Sr2HfSnO6 (P4/m)

Sr2HfSnO6 was modelled from Pb2HfSnO6 (P4/m; itself made from SrHfO3 by substitution) by replacing Pb by Sr.

How was it computed?
Structure relaxed by PBEsol in the program GPAW. Also run on that structure: mBJ (VASP). Relaxed separately: the machine-learned potential MACE-MPA-0.

Computing times, on virtual CPUs of a shared server
Method | k-points | One run
PBEsol (GPAW) | 5×5×6 | 3.5 min on 2 CPUs
mBJ (VASP) | 5×5×6 | not given
MACE-MPA-0 | n/a | under 1 s on 1 CPU
One run is the wall time to compute the 10-atom cell from scratch, at fixed geometry with those k-points, plus any analysis of its bands, orbitals and charges, which differs between methods.

A machine-learned potential finds that this structure, once disturbed, distorts and gains at least 15 meV per atom.

What does the calculation predict?
Property | Method and value
Band gap (eV) | PBEsol gives 3.57, mBJ gives 4.93
Formation energy (eV/atom) | PBEsol gives −2.869, MACE-MPA-0 gives −2.957
Volume per atom (Å³) | PBEsol gives 13.43, MACE-MPA-0 gives 13.82
Bulk modulus (GPa) | MACE-MPA-0 gives 145
Harmonic-mean hole mass (m_e) | PBEsol gives 1.13

In PBEsol the gap is indirect; the valence edge is mainly O p; the conduction edge is mainly Sn s and Hf d.

What is known of its stability?
At 0 K, MACE-MPA-0 finds it unstable, with imaginary vibration in a supercell of 80 atoms (down to 116i cm⁻¹).

Where are the atoms?
data_Sr2HfSnO6
_symmetry_space_group_name_H-M 'P4/m'
_symmetry_Int_Tables_number 83
_cell_length_a 5.695
_cell_length_b 5.695
_cell_length_c 4.14
_cell_angle_alpha 90
_cell_angle_beta 90
_cell_angle_gamma 90
loop_
_atom_site_label
_atom_site_fract_x
_atom_site_fract_y
_atom_site_fract_z
O1 0.1975 0.3002 0.5
O2 0 0 0
O3 0.5 0.5 0
Sn1 0 0 0.5
Hf1 0.5 0.5 0.5
Sr1 0 0.5 0